Crystal record: W3Ni4 (I4/mmm)

W3Ni4 was built from Ti3Cu4 (I4/mmm) by replacing Cu by Ni, then replacing Ti by W.

Method
VASP relaxed the cell in r2SCAN, with PBE PAW potentials (Ni, W_sv), a 450 eV cutoff, Gaussian smearing of 0.1 eV. A copy was also relaxed with PBEsol (VASP) and the machine-learned potential PET-OMat-S.

Computing times, on virtual CPUs of a shared Intel Xeon server
Method | k-points | One run
r2SCAN (VASP) | 12×12×12 | 4.2 min on 8 CPUs
PBEsol (VASP) | 12×12×12 | 2.3 min on 2 CPUs
OFR2 (VASP) | 12×12×12 | 1.9 min on 6 CPUs
PET-OMat-S | n/a | under 1 s on 1 CPU
One run is the wall time to compute the 7-atom cell from scratch, at fixed geometry with those k-points, plus any analysis of its bands, orbitals and charges, which differs between methods.

The properties listed below are for a state with no moment on Ni. The density of states is a broadened average over interpolated bands, and can be 20% or more from the value at the Fermi level itself.

Properties
Method | Formation energy (eV/atom) | Volume per atom (Å³) | Density of states at E_F (states/eV per atom)
r2SCAN | 0.093 | 12.83 | 0.90
PBEsol | 0.032 | 12.68 | 0.93
PET-OMat-S | 0.043 | 13.09 | n/a

It has no band gap in r2SCAN, and the states at the Fermi level are mainly Ni d and W d.

Stability
At 0 K, PET-OMat-S finds it unstable against strain. In r2SCAN it is unstable against its elements.

Structure
{"space_group": "I4/mmm (No. 139)", "abc_angstrom": [3.11, 3.11, 18.575], "angles": [90, 90, 90], "sites": [["W", "2a", 0, 0, 0], ["W", "4e", 0, 0, 0.2923], ["Ni", "4e", 0, 0, 0.1361], ["Ni", "4e", 0, 0, 0.4298]]}